Relaxed structures: MgIrGa

Biaxial strain was applied to MgIrGa in the (001) plane. Positive strain is tensile. The atoms and the rest of the lattice relaxed, so that the only stress is the imposed one.

MgIrGa (I4mm), relaxed in vdW-DF3-opt2 (Quantum ESPRESSO):
{"group": "I4mm", "cell": {"a": 3.182, "c": 8.998}, "sites": [["Ga", "2a", 0, 0, 0.3135], ["Ir", "2a", 0, 0, 0.6687], ["Mg", "2a", 0, 0, 0.9959]]}

MgIrGa (I4mm), relaxed in BLYP (SIESTA):
{"group": "I4mm", "cell": {"a": 3.263, "c": 9.191}, "sites": [["Ga", "2a", 0, 0, 0.3124], ["Ir", "2a", 0, 0, 0.6677], ["Mg", "2a", 0, 0, 0.9979]]}

MgIrGa (I4mm), -1% biaxial strain in the (001) plane, relaxed in r2SCAN (our DFT code) (doubtful):
{"group": "I4mm", "cell": {"a": 3.132, "c": 9.192}, "sites": [["Ga", "2a", 0, 0, 0.3112], ["Ir", "2a", 0, 0, 0.6701], ["Mg", "2a", 0, 0, 0.9968]]}

MgIrGa (I4mm), -1% biaxial strain in the (001) plane, relaxed in PBEsol (our DFT code):
{"group": "I4mm", "cell": {"a": 3.125, "c": 9.175}, "sites": [["Ga", "2a", 0, 0, 0.3113], ["Ir", "2a", 0, 0, 0.6702], ["Mg", "2a", 0, 0, 0.9965]]}

MgIrGa (I4mm), -1% biaxial strain in the (001) plane, relaxed in vdW-DF3-opt2 (Quantum ESPRESSO):
{"group": "I4mm", "cell": {"a": 3.15, "c": 9.121}, "sites": [["Ga", "2a", 0, 0, 0.3128], ["Ir", "2a", 0, 0, 0.6689], ["Mg", "2a", 0, 0, 0.9964]]}

MgIrGa (I4mm), -1% biaxial strain in the (001) plane, relaxed in HSE06 (our DFT code):
{"group": "I4mm", "cell": {"a": 3.113, "c": 9.267}, "sites": [["Ga", "2a", 0, 0, 0.3111], ["Ir", "2a", 0, 0, 0.6694], ["Mg", "2a", 0, 0, 0.9976]]}

MgIrGa (I4mm), +1% biaxial strain in the (001) plane, relaxed in r2SCAN (our DFT code) (doubtful):
{"group": "I4mm", "cell": {"a": 3.195, "c": 8.96}, "sites": [["Ga", "2a", 0, 0, 0.3126], ["Ir", "2a", 0, 0, 0.6696], ["Mg", "2a", 0, 0, 0.9959]]}

MgIrGa (I4mm), +1% biaxial strain in the (001) plane, relaxed in PBEsol (our DFT code):
{"group": "I4mm", "cell": {"a": 3.189, "c": 8.934}, "sites": [["Ga", "2a", 0, 0, 0.3127], ["Ir", "2a", 0, 0, 0.6698], ["Mg", "2a", 0, 0, 0.9956]]}

MgIrGa (I4mm), +1% biaxial strain in the (001) plane, relaxed in vdW-DF3-opt2 (Quantum ESPRESSO):
{"group": "I4mm", "cell": {"a": 3.214, "c": 8.873}, "sites": [["Ga", "2a", 0, 0, 0.3143], ["Ir", "2a", 0, 0, 0.6683], ["Mg", "2a", 0, 0, 0.9956]]}

MgIrGa (I4mm), +1% biaxial strain in the (001) plane, relaxed in HSE06 (our DFT code):
{"group": "I4mm", "cell": {"a": 3.176, "c": 9.032}, "sites": [["Ga", "2a", 0, 0, 0.3129], ["Ir", "2a", 0, 0, 0.6687], ["Mg", "2a", 0, 0, 0.9964]]}

MgIrGa (I4mm), +2% biaxial strain in the (001) plane, relaxed in r2SCAN (our DFT code) (doubtful):
{"group": "I4mm", "cell": {"a": 3.227, "c": 8.844}, "sites": [["Ga", "2a", 0, 0, 0.3134], ["Ir", "2a", 0, 0, 0.6691], ["Mg", "2a", 0, 0, 0.9956]]}

MgIrGa (I4mm), +2% biaxial strain in the (001) plane, relaxed in PBEsol (our DFT code):
{"group": "I4mm", "cell": {"a": 3.22, "c": 8.808}, "sites": [["Ga", "2a", 0, 0, 0.3136], ["Ir", "2a", 0, 0, 0.6692], ["Mg", "2a", 0, 0, 0.9953]]}

MgIrGa (I4mm), +2% biaxial strain in the (001) plane, relaxed in LDA (VASP):
{"group": "I4mm", "cell": {"a": 3.203, "c": 8.672}, "sites": [["Ga", "2a", 0, 0, 0.315], ["Ir", "2a", 0, 0, 0.6683], ["Mg", "2a", 0, 0, 0.9949]]}

MgIrGa (I4mm), +2% biaxial strain in the (001) plane, relaxed in vdW-DF3-opt2 (Quantum ESPRESSO):
{"group": "I4mm", "cell": {"a": 3.246, "c": 8.748}, "sites": [["Ga", "2a", 0, 0, 0.3152], ["Ir", "2a", 0, 0, 0.6676], ["Mg", "2a", 0, 0, 0.9952]]}

MgIrGa (I4mm), +2% biaxial strain in the (001) plane, relaxed in HSE06 (our DFT code):
{"group": "I4mm", "cell": {"a": 3.207, "c": 8.927}, "sites": [["Ga", "2a", 0, 0, 0.3138], ["Ir", "2a", 0, 0, 0.6683], ["Mg", "2a", 0, 0, 0.996]]}

MgIrGa (I4mm), +2% biaxial strain in the (001) plane, relaxed in BLYP (SIESTA):
{"group": "I4mm", "cell": {"a": 3.328, "c": 8.899}, "sites": [["Ga", "2a", 0, 0, 0.3146], ["Ir", "2a", 0, 0, 0.6669], ["Mg", "2a", 0, 0, 0.9965]]}

MgIrGa (I4mm), +2% biaxial strain in the (001) plane, other dimensions held, relaxed in r2SCAN (our DFT code) (doubtful):
{"group": "I4mm", "cell": {"a": 3.227, "c": 9.072}, "sites": [["Ga", "2a", 0, 0, 0.3103], ["Ir", "2a", 0, 0, 0.6713], ["Mg", "2a", 0, 0, 0.9965]]}

MgIrGa (I4mm), +2% biaxial strain in the (001) plane, other dimensions held, relaxed in PBEsol (our DFT code):
{"group": "I4mm", "cell": {"a": 3.22, "c": 9.052}, "sites": [["Ga", "2a", 0, 0, 0.3103], ["Ir", "2a", 0, 0, 0.6715], ["Mg", "2a", 0, 0, 0.9963]]}

MgIrGa (I4mm), +2% biaxial strain in the (001) plane, other dimensions held, relaxed in vdW-DF3-opt2 (Quantum ESPRESSO):
{"group": "I4mm", "cell": {"a": 3.246, "c": 8.999}, "sites": [["Ga", "2a", 0, 0, 0.312], ["Ir", "2a", 0, 0, 0.6699], ["Mg", "2a", 0, 0, 0.9962]]}

MgIrGa (I4mm), +2% biaxial strain in the (001) plane, other dimensions held, relaxed in HSE06 (our DFT code):
{"group": "I4mm", "cell": {"a": 3.207, "c": 9.147}, "sites": [["Ga", "2a", 0, 0, 0.3107], ["Ir", "2a", 0, 0, 0.6703], ["Mg", "2a", 0, 0, 0.9971]]}
